Relaxed structures: TaW2Mo

One point defect at a time was put into TaW2Mo: W vacancy (next to 4 Ta and 4 W); W vacancy (next to 4 Mo and 4 W). The perfect cell has 32 atoms. Its lattice was held, and the atoms relaxed.

TaW2Mo (Pmmm), relaxed in r2SCAN (VASP):
{"group": "Pmmm", "cell": {"a": 3.195, "b": 4.503, "c": 4.535}, "sites": [["Mo", "1f", 0.5, 0.5, 0], ["Ta", "1a", 0, 0, 0], ["W", "1d", 0.5, 0, 0.5], ["W", "1g", 0, 0.5, 0.5]]}

A neutral W vacancy (next to 4 Ta and 4 W) in TaW2Mo (Pmmm), 32-atom cell, relaxed in r2SCAN (VASP):
{"group": "Immm", "cell": {"a": 9.006, "b": 9.071, "c": 12.781}, "sites": [["Mo", "8k", 0.25, 0.25, 0.25], ["Mo", "8n", 0.2488, 0.2511, 0.5], ["Ta", "8l", 0, 0.2432, 0.1223], ["Ta", "8l", 0, 0.2502, 0.374], ["W", "2b", 0, 0.5, 0.5], ["W", "2c", 0, 0, 0.5], ["W", "2d", 0, 0.5, 0], ["W", "4i", 0, 0, 0.2503], ["W", "4j", 0, 0.5, 0.2498], ["W", "8m", 0.2482, 0, 0.1234], ["W", "8m", 0.2482, 0.5, 0.1252]]}

A neutral W vacancy (next to 4 Ta and 4 W) in TaW2Mo (Pmmm), 32-atom cell, relaxed in PBEsol (GPAW):
{"group": "Immm", "cell": {"a": 8.947, "b": 9.013, "c": 12.699}, "sites": [["Mo", "8k", 0.25, 0.25, 0.25], ["Mo", "8n", 0.2489, 0.2511, 0.5], ["Ta", "8l", 0, 0.2434, 0.1222], ["Ta", "8l", 0, 0.2502, 0.3741], ["W", "2b", 0, 0.5, 0.5], ["W", "2c", 0, 0, 0.5], ["W", "2d", 0, 0.5, 0], ["W", "4i", 0, 0, 0.2503], ["W", "4j", 0, 0.5, 0.2498], ["W", "8m", 0.2482, 0, 0.1235], ["W", "8m", 0.2485, 0.5, 0.1251]]}

A neutral W vacancy (next to 4 Mo and 4 W) in TaW2Mo (Pmmm), 32-atom cell, relaxed in r2SCAN (VASP):
{"group": "Immm", "cell": {"a": 9.006, "b": 9.071, "c": 12.781}, "sites": [["Mo", "8l", 0, 0.2498, 0.125], ["Mo", "8l", 0, 0.2528, 0.3755], ["Ta", "8k", 0.25, 0.25, 0.25], ["Ta", "8n", 0.2498, 0.2501, 0.5], ["W", "2a", 0, 0, 0], ["W", "2c", 0, 0, 0.5], ["W", "2d", 0, 0.5, 0], ["W", "4i", 0, 0, 0.2498], ["W", "4j", 0, 0.5, 0.2506], ["W", "8m", 0.2477, 0.5, 0.3759], ["W", "8m", 0.2492, 0, 0.3751]]}

A neutral W vacancy (next to 4 Mo and 4 W) in TaW2Mo (Pmmm), 32-atom cell, relaxed in PBEsol (GPAW):
{"group": "Immm", "cell": {"a": 8.947, "b": 9.013, "c": 12.699}, "sites": [["Mo", "8l", 0, 0.25, 0.1248], ["Mo", "8l", 0, 0.2525, 0.3753], ["Ta", "8k", 0.25, 0.25, 0.25], ["Ta", "8n", 0.2494, 0.2504, 0.5], ["W", "2a", 0, 0, 0], ["W", "2c", 0, 0, 0.5], ["W", "2d", 0, 0.5, 0], ["W", "4i", 0, 0, 0.2498], ["W", "4j", 0, 0.5, 0.2506], ["W", "8m", 0.2478, 0.5, 0.3758], ["W", "8m", 0.2494, 0, 0.3752]]}
